Relaxed structures: GaSb

In GaSb, one Sb atom in 16 was replaced by S, As or Sn. All runs used one cell of 32 atoms, in which the atoms and the lattice relaxed.

As substituting for Sb in GaSb (F-43m), 1 in 16, relaxed in PBEsol:
{"group": "I-43m", "cell": {"a": 12.169}, "sites": [["As", "2a", 0, 0, 0], ["Ga", "8c", 0.1184, 0.1184, 0.8816], ["Ga", "24g", 0.125, 0.3739, 0.6261], ["Sb", "6b", 0, 0, 0.5], ["Sb", "24g", 0, 0.248, 0.248]]}
